Relaxed structures: SrMn2Sb2

Biaxial strain was applied to SrMn2Sb2 in the (0001) plane. Positive strain is tensile. The atoms and the rest of the lattice relaxed, so that the only stress is the imposed one.

SrMn2Sb2 (P-3m1), spin-polarized, not the ground state, relaxed in PBEsol:
{"group": "P-3m1", "cell": {"a": 4.26, "c": 7.897}, "sites": [["Mn", "2d", "1/3", "2/3", 0.3963], ["Sb", "2d", "1/3", "2/3", 0.7257], ["Sr", "1a", 0, 0, 0]]}

SrMn2Sb2 (P-3m1), spin-polarized, not the ground state, relaxed in r2SCAN (doubtful):
{"group": "P-3m1", "cell": {"a": 4.639, "c": 7.808}, "sites": [["Mn", "2d", "1/3", "2/3", 0.3741], ["Sb", "2d", "1/3", "2/3", 0.7365], ["Sr", "1a", 0, 0, 0]]}

SrMn2Sb2 (P-3m1), spin-polarized, not the ground state, relaxed in HISS (doubtful):
{"group": "P-3m1", "cell": {"a": 4.682, "c": 7.827}, "sites": [["Mn", "2d", "1/3", "2/3", 0.3722], ["Sb", "2d", "1/3", "2/3", 0.7395], ["Sr", "1a", 0, 0, 0]]}

SrMn2Sb2 (P-3m1), spin-polarized, not the ground state, relaxed in HSE06 (doubtful):
{"group": "P-3m1", "cell": {"a": 4.674, "c": 7.815}, "sites": [["Mn", "2d", "1/3", "2/3", 0.3726], ["Sb", "2d", "1/3", "2/3", 0.739], ["Sr", "1a", 0, 0, 0]]}

SrMn2Sb2 (P-3m1), -2% biaxial strain in the (0001) plane, spin-polarized, not the ground state, relaxed in PBEsol:
{"group": "P-3m1", "cell": {"a": 4.174, "c": 8.023}, "sites": [["Mn", "2d", "1/3", "2/3", 0.4006], ["Sb", "2d", "1/3", "2/3", 0.7254], ["Sr", "1a", 0, 0, 0]]}

SrMn2Sb2 (P-3m1), -2% biaxial strain in the (0001) plane, spin-polarized, not the ground state, relaxed in r2SCAN (doubtful):
{"group": "P-3m1", "cell": {"a": 4.546, "c": 7.914}, "sites": [["Mn", "2d", "1/3", "2/3", 0.3786], ["Sb", "2d", "1/3", "2/3", 0.7364], ["Sr", "1a", 0, 0, 0]]}

SrMn2Sb2 (P-3m1), -2% biaxial strain in the (0001) plane, spin-polarized, not the ground state, relaxed in HISS (doubtful):
{"group": "P-3m1", "cell": {"a": 4.59, "c": 7.927}, "sites": [["Mn", "2d", "1/3", "2/3", 0.3756], ["Sb", "2d", "1/3", "2/3", 0.7394], ["Sr", "1a", 0, 0, 0]]}

SrMn2Sb2 (P-3m1), -2% biaxial strain in the (0001) plane, spin-polarized, not the ground state, relaxed in HSE06 (doubtful):
{"group": "P-3m1", "cell": {"a": 4.582, "c": 7.918}, "sites": [["Mn", "2d", "1/3", "2/3", 0.3764], ["Sb", "2d", "1/3", "2/3", 0.7389], ["Sr", "1a", 0, 0, 0]]}

SrMn2Sb2 (P-3m1), -1% biaxial strain in the (0001) plane, spin-polarized, not the ground state, relaxed in PBEsol:
{"group": "P-3m1", "cell": {"a": 4.217, "c": 7.959}, "sites": [["Mn", "2d", "1/3", "2/3", 0.3983], ["Sb", "2d", "1/3", "2/3", 0.7256], ["Sr", "1a", 0, 0, 0]]}

SrMn2Sb2 (P-3m1), -1% biaxial strain in the (0001) plane, spin-polarized, not the ground state, relaxed in r2SCAN (doubtful):
{"group": "P-3m1", "cell": {"a": 4.593, "c": 7.86}, "sites": [["Mn", "2d", "1/3", "2/3", 0.3763], ["Sb", "2d", "1/3", "2/3", 0.7365], ["Sr", "1a", 0, 0, 0]]}

SrMn2Sb2 (P-3m1), -1% biaxial strain in the (0001) plane, spin-polarized, not the ground state, relaxed in HISS (doubtful):
{"group": "P-3m1", "cell": {"a": 4.636, "c": 7.877}, "sites": [["Mn", "2d", "1/3", "2/3", 0.3738], ["Sb", "2d", "1/3", "2/3", 0.7395], ["Sr", "1a", 0, 0, 0]]}

SrMn2Sb2 (P-3m1), -1% biaxial strain in the (0001) plane, spin-polarized, not the ground state, relaxed in HSE06 (doubtful):
{"group": "P-3m1", "cell": {"a": 4.628, "c": 7.866}, "sites": [["Mn", "2d", "1/3", "2/3", 0.3743], ["Sb", "2d", "1/3", "2/3", 0.7391], ["Sr", "1a", 0, 0, 0]]}

SrMn2Sb2 (P-3m1), +1% biaxial strain in the (0001) plane, spin-polarized, not the ground state, relaxed in PBEsol:
{"group": "P-3m1", "cell": {"a": 4.302, "c": 7.842}, "sites": [["Mn", "2d", "1/3", "2/3", 0.3939], ["Sb", "2d", "1/3", "2/3", 0.726], ["Sr", "1a", 0, 0, 0]]}

SrMn2Sb2 (P-3m1), +1% biaxial strain in the (0001) plane, spin-polarized, not the ground state, relaxed in r2SCAN (doubtful):
{"group": "P-3m1", "cell": {"a": 4.686, "c": 7.758}, "sites": [["Mn", "2d", "1/3", "2/3", 0.372], ["Sb", "2d", "1/3", "2/3", 0.7365], ["Sr", "1a", 0, 0, 0]]}

SrMn2Sb2 (P-3m1), +1% biaxial strain in the (0001) plane, spin-polarized, not the ground state, relaxed in HISS (doubtful):
{"group": "P-3m1", "cell": {"a": 4.73, "c": 7.779}, "sites": [["Mn", "2d", "1/3", "2/3", 0.3704], ["Sb", "2d", "1/3", "2/3", 0.7395], ["Sr", "1a", 0, 0, 0]]}

SrMn2Sb2 (P-3m1), +1% biaxial strain in the (0001) plane, spin-polarized, not the ground state, relaxed in HSE06 (doubtful):
{"group": "P-3m1", "cell": {"a": 4.722, "c": 7.764}, "sites": [["Mn", "2d", "1/3", "2/3", 0.3706], ["Sb", "2d", "1/3", "2/3", 0.739], ["Sr", "1a", 0, 0, 0]]}

SrMn2Sb2 (P-3m1), +2% biaxial strain in the (0001) plane, spin-polarized, not the ground state, relaxed in PBEsol:
{"group": "P-3m1", "cell": {"a": 4.344, "c": 7.808}, "sites": [["Mn", "2d", "1/3", "2/3", 0.3919], ["Sb", "2d", "1/3", "2/3", 0.7268], ["Sr", "1a", 0, 0, 0]]}

SrMn2Sb2 (P-3m1), +2% biaxial strain in the (0001) plane, spin-polarized, not the ground state, relaxed in r2SCAN (doubtful):
{"group": "P-3m1", "cell": {"a": 4.732, "c": 7.709}, "sites": [["Mn", "2d", "1/3", "2/3", 0.37], ["Sb", "2d", "1/3", "2/3", 0.7366], ["Sr", "1a", 0, 0, 0]]}

SrMn2Sb2 (P-3m1), +2% biaxial strain in the (0001) plane, spin-polarized, not the ground state, relaxed in HISS (doubtful):
{"group": "P-3m1", "cell": {"a": 4.777, "c": 7.731}, "sites": [["Mn", "2d", "1/3", "2/3", 0.3688], ["Sb", "2d", "1/3", "2/3", 0.7396], ["Sr", "1a", 0, 0, 0]]}

SrMn2Sb2 (P-3m1), +2% biaxial strain in the (0001) plane, spin-polarized, not the ground state, relaxed in HSE06 (doubtful):
{"group": "P-3m1", "cell": {"a": 4.769, "c": 7.714}, "sites": [["Mn", "2d", "1/3", "2/3", 0.3689], ["Sb", "2d", "1/3", "2/3", 0.7391], ["Sr", "1a", 0, 0, 0]]}

SrMn2Sb2 (P-3m1), +2% biaxial strain in the (0001) plane, other dimensions held, spin-polarized, not the ground state, relaxed in PBEsol:
{"group": "P-3m1", "cell": {"a": 4.344, "c": 7.898}, "sites": [["Mn", "2d", "1/3", "2/3", 0.3933], ["Sb", "2d", "1/3", "2/3", 0.7269], ["Sr", "1a", 0, 0, 0]]}

SrMn2Sb2 (P-3m1), +2% biaxial strain in the (0001) plane, other dimensions held, spin-polarized, not the ground state, relaxed in r2SCAN (doubtful):
{"group": "P-3m1", "cell": {"a": 4.732, "c": 7.812}, "sites": [["Mn", "2d", "1/3", "2/3", 0.3718], ["Sb", "2d", "1/3", "2/3", 0.7355], ["Sr", "1a", 0, 0, 0]]}

SrMn2Sb2 (P-3m1), +2% biaxial strain in the (0001) plane, other dimensions held, spin-polarized, not the ground state, relaxed in HISS (doubtful):
{"group": "P-3m1", "cell": {"a": 4.777, "c": 7.826}, "sites": [["Mn", "2d", "1/3", "2/3", 0.37], ["Sb", "2d", "1/3", "2/3", 0.7386], ["Sr", "1a", 0, 0, 0]]}

SrMn2Sb2 (P-3m1), +2% biaxial strain in the (0001) plane, other dimensions held, spin-polarized, not the ground state, relaxed in HSE06 (doubtful):
{"group": "P-3m1", "cell": {"a": 4.769, "c": 7.813}, "sites": [["Mn", "2d", "1/3", "2/3", 0.3704], ["Sb", "2d", "1/3", "2/3", 0.738], ["Sr", "1a", 0, 0, 0]]}
